Relaxed structures: CoNiCu2

Films of CoNiCu2 with (11-20) faces were cut to different thicknesses. Each has the bulk's composition, and bare surfaces. The in-plane lattice was held at the bulk's, and all atoms relaxed.

The (11-20) surface of CoNiCu2 (R-3m), 3.7 Å film, spin-polarized, relaxed in PBEsol:
12
Lattice="8.3292 0 0 -0.7308 4.2102 0 0 0 15.4671" pbc="T T F"
Cu 1.902 1.055 6.52
Cu 5.696 3.155 6.52
Ni 4.165 0 6.601
Co -0.365 2.105 6.666
Co 0 0 7.734
Cu 6.026 1.041 7.734
Ni 3.799 2.105 7.734
Cu 1.572 3.169 7.734
Co -0.365 2.105 8.801
Ni 4.165 0 8.866
Cu 1.902 1.055 8.947
Cu 5.696 3.155 8.947

The (11-20) surface of CoNiCu2 (R-3m), 4.9 Å film, spin-polarized, relaxed in PBEsol:
16
Lattice="8.3292 0 0 -0.7308 4.2102 0 0 0 16.7007" pbc="T T F"
Cu 1.908 1.06 6.521
Cu 5.691 3.151 6.521
Ni 4.165 0 6.632
Co -0.365 2.105 6.712
Co 0 0 7.687
Cu 6.037 1.037 7.686
Ni 3.799 2.105 7.687
Cu 1.561 3.173 7.686
Ni 4.165 0 9.013
Cu 1.926 1.068 9.015
Co -0.365 2.105 9.013
Cu 5.672 3.142 9.015
Co 0 0 9.989
Ni 3.799 2.105 10.069
Cu 6.056 1.045 10.179
Cu 1.543 3.165 10.179

The (11-20) surface of CoNiCu2 (R-3m), 6.2 Å film, spin-polarized, relaxed in PBEsol:
20
Lattice="8.3292 0 0 -0.7308 4.2102 0 0 0 17.9342" pbc="T T F"
Cu 1.907 1.057 6.514
Cu 5.692 3.153 6.514
Ni 4.165 0 6.625
Co -0.365 2.105 6.695
Co 0 0 7.731
Cu 6.039 1.04 7.682
Ni 3.799 2.105 7.704
Cu 1.56 3.17 7.682
Ni 4.165 0 8.967
Cu 1.917 1.067 8.967
Co -0.365 2.105 8.967
Cu 5.681 3.144 8.967
Co 0 0 10.203
Ni 3.799 2.105 10.23
Cu 6.039 1.04 10.252
Cu 1.56 3.17 10.252
Co -0.365 2.105 11.239
Ni 4.165 0 11.31
Cu 1.907 1.057 11.421
Cu 5.692 3.153 11.421

The (11-20) surface of CoNiCu2 (R-3m), 7.4 Å film, spin-polarized, relaxed in PBEsol:
24
Lattice="8.3292 0 0 -0.7308 4.2102 0 0 0 19.1678" pbc="T T F"
Cu 1.912 1.067 6.515
Cu 5.686 3.144 6.515
Ni 4.165 0 6.623
Co -0.365 2.105 6.729
Co 0 0 7.703
Cu 6.039 1.034 7.683
Ni 3.799 2.105 7.726
Cu 1.559 3.176 7.683
Ni 4.165 0 8.972
Cu 1.913 1.068 8.965
Co -0.365 2.105 9.018
Cu 5.685 3.143 8.965
Co 0 0 10.15
Cu 6.051 1.037 10.203
Ni 3.799 2.105 10.196
Cu 1.548 3.173 10.203
Ni 4.165 0 11.442
Cu 1.925 1.071 11.485
Co -0.365 2.105 11.465
Cu 5.674 3.139 11.485
Co 0 0 12.439
Ni 3.799 2.105 12.544
Cu 6.052 1.038 12.653
Cu 1.547 3.172 12.653
